Relaxed structures: Ta2TiC3

A uniaxial stress strained Ta2TiC3 along [0001]. Positive strain is tensile. Indices refer to the conventional cell of the ordered crystal (P-3m1). On the cubic axes of the simpler crystal in which Ti and Ta aren't told apart, [0001] is of the type <111>. The atoms and the rest of the lattice relaxed, so that the only stress is the imposed one.

Ta2TiC3 (P-3m1), -1.2% uniaxial strain along [0001], relaxed in PBE (GPAW):
{"group": "P-3m1", "cell": {"a": 3.15, "c": 7.571}, "sites": [["C", "1a", 0, 0, 0], ["C", "2d", "1/3", "2/3", 0.6629], ["Ta", "2d", "1/3", "2/3", 0.1712], ["Ti", "1b", 0, 0, 0.5]]}

Ta2TiC3 (P-3m1), -2.4% uniaxial strain along [0001], relaxed in PBE (GPAW):
{"group": "P-3m1", "cell": {"a": 3.159, "c": 7.479}, "sites": [["C", "1a", 0, 0, 0], ["C", "2d", "1/3", "2/3", 0.6627], ["Ta", "2d", "1/3", "2/3", 0.1714], ["Ti", "1b", 0, 0, 0.5]]}

Ta2TiC3 (P-3m1), -3.6% uniaxial strain along [0001], relaxed in PBE (GPAW):
{"group": "P-3m1", "cell": {"a": 3.169, "c": 7.387}, "sites": [["C", "1a", 0, 0, 0], ["C", "2d", "1/3", "2/3", 0.6625], ["Ta", "2d", "1/3", "2/3", 0.1717], ["Ti", "1b", 0, 0, 0.5]]}

Ta2TiC3 (P-3m1), -3.6% uniaxial strain along [0001], other dimensions held, relaxed in PBE (GPAW):
{"group": "P-3m1", "cell": {"a": 3.141, "c": 7.387}, "sites": [["C", "1a", 0, 0, 0], ["C", "2d", "1/3", "2/3", 0.6619], ["Ta", "2d", "1/3", "2/3", 0.1717], ["Ti", "1b", 0, 0, 0.5]]}
